Trigonal B3N2Sb from first principles

This crystal was modelled from B3N2P (R32; itself made from BN by substitution) by replacing P by Sb.

Method
VASP relaxed the cell in r2SCAN+rVV10, with PBE PAW potentials (B, N, Sb), a 520 eV cutoff, Gaussian smearing of 0.02 eV. That geometry also served for the hybrid HSE06 (VASP). A copy was also relaxed with rev-vdW-DF2 (VASP).

Computing times, on virtual CPUs of a shared Intel Xeon server
Method | k-points | One run
r2SCAN+rVV10 (VASP) | 7×7×7 | 3.6 min on 2 CPUs
rev-vdW-DF2 (VASP) | 7×7×7 | 3.5 min on 1 CPU
TPSS (VASP) | 7×7×7 | 5.3 min on 1 CPU
SCAN0 (VASP) | 4×4×4 | 3.2 min on 16 CPUs
HSE06 (VASP) | 4×4×4 | 4 min on 16 CPUs
One run is the wall time to compute the 12-atom cell from scratch, at fixed geometry with those k-points, plus any analysis of its bands, orbitals and charges, which differs between methods.

A machine-learned potential finds that this structure, once disturbed, distorts and gains at least 127 meV per atom. Spin-orbit coupling is left out of the properties listed below, though the crystal holds Sb.

Structure
{"space_group": "R32 (No. 155, hexagonal axes)", "abc_angstrom": [4.39, 4.39, 31.401], "angles": [90, 90, 120], "sites": [["B", "9e", 0, 0.3334, 0.5], ["B", "9d", 0, 0.3264, 0], ["N", "9e", 0, 0.6666, 0.5], ["N", "3a", 0, 0, 0], ["Sb", "6c", 0, 0, 0.3882]]}

Properties
Band gap (eV): r2SCAN+rVV10 gives 0.62, HSE06 gives 1.03, rev-vdW-DF2 gives 0.41
Formation energy (eV/atom): r2SCAN+rVV10 gives −0.409, rev-vdW-DF2 gives −0.369
Volume per atom (Å³): r2SCAN+rVV10 gives 14.56, rev-vdW-DF2 gives 14.61
Bulk modulus (GPa): rev-vdW-DF2 gives 53
Harmonic-mean electron mass (m_e): r2SCAN+rVV10 gives 0.893, rev-vdW-DF2 gives 0.904

In r2SCAN+rVV10 the gap is indirect; the valence edge is mainly Sb p and N p; the conduction edge is mainly B p and Sb p. SCAN0 typically makes a semiconductor's gap 0.7 eV too wide. The hybrid SCAN0 in the program VASP disagrees on the band gap, giving 1.85 eV.

Stability
At 0 K, rev-vdW-DF2 finds it unstable, with imaginary vibration at the zone centre (down to 135i cm⁻¹).